Relaxed structures: MgZn4SeTe4

In MgZn4SeTe4, every Mg atom was replaced by Be or Ca. Each began in the structure of MgZn4SeTe4, and the atoms and the lattice relaxed within its symmetry.

MgZn4SeTe4 (Imm2), relaxed in r2SCAN+D3(BJ):
{"group": "Imm2", "cell": {"a": 4.282, "b": 4.285, "c": 30.319}, "sites": [["Mg", "2b", 0, 0.5, 0.2968], ["Se", "2a", 0, 0, 0.1472], ["Te", "2a", 0, 0, 0.3536], ["Te", "2a", 0, 0, 0.5546], ["Te", "2a", 0, 0, 0.7401], ["Te", "2a", 0, 0, 0.9543], ["Zn", "2b", 0, 0.5, 0.1046], ["Zn", "2b", 0, 0.5, 0.5045], ["Zn", "2b", 0, 0.5, 0.6901], ["Zn", "2b", 0, 0.5, 0.904]]}

BeZn4SeTe4 (Imm2), relaxed in PBEsol:
{"group": "Imm2", "cell": {"a": 4.169, "b": 4.169, "c": 29.411}, "sites": [["Be", "2b", 0, 0.5, 0.7031], ["Se", "2a", 0, 0, 0.3469], ["Te", "2a", 0, 0, 0.158], ["Te", "2a", 0, 0, 0.5515], ["Te", "2a", 0, 0, 0.748], ["Te", "2a", 0, 0, 0.9455], ["Zn", "2b", 0, 0.5, 0.1046], ["Zn", "2b", 0, 0.5, 0.3014], ["Zn", "2b", 0, 0.5, 0.4984], ["Zn", "2b", 0, 0.5, 0.8925]]}

CaZn4SeTe4 (Imm2), unstable to distortion according to a learned potential, relaxed in PBEsol:
{"group": "Imm2", "cell": {"a": 4.298, "b": 4.304, "c": 31.564}, "sites": [["Ca", "2a", 0, 0, 0.2971], ["Se", "2b", 0, 0.5, 0.1425], ["Te", "2b", 0, 0.5, 0.3631], ["Te", "2b", 0, 0.5, 0.5543], ["Te", "2b", 0, 0.5, 0.7311], ["Te", "2b", 0, 0.5, 0.9588], ["Zn", "2a", 0, 0, 0.1019], ["Zn", "2a", 0, 0, 0.5067], ["Zn", "2a", 0, 0, 0.6834], ["Zn", "2a", 0, 0, 0.9111]]}

CaZn4SeTe4 (Imm2), unstable to distortion according to a learned potential, relaxed in r2SCAN+D3(BJ):
{"group": "Imm2", "cell": {"a": 4.31, "b": 4.316, "c": 31.602}, "sites": [["Ca", "2b", 0, 0.5, 0.297], ["Se", "2a", 0, 0, 0.1425], ["Te", "2a", 0, 0, 0.3629], ["Te", "2a", 0, 0, 0.5545], ["Te", "2a", 0, 0, 0.731], ["Te", "2a", 0, 0, 0.9589], ["Zn", "2b", 0, 0.5, 0.102], ["Zn", "2b", 0, 0.5, 0.5068], ["Zn", "2b", 0, 0.5, 0.6832], ["Zn", "2b", 0, 0.5, 0.9112]]}
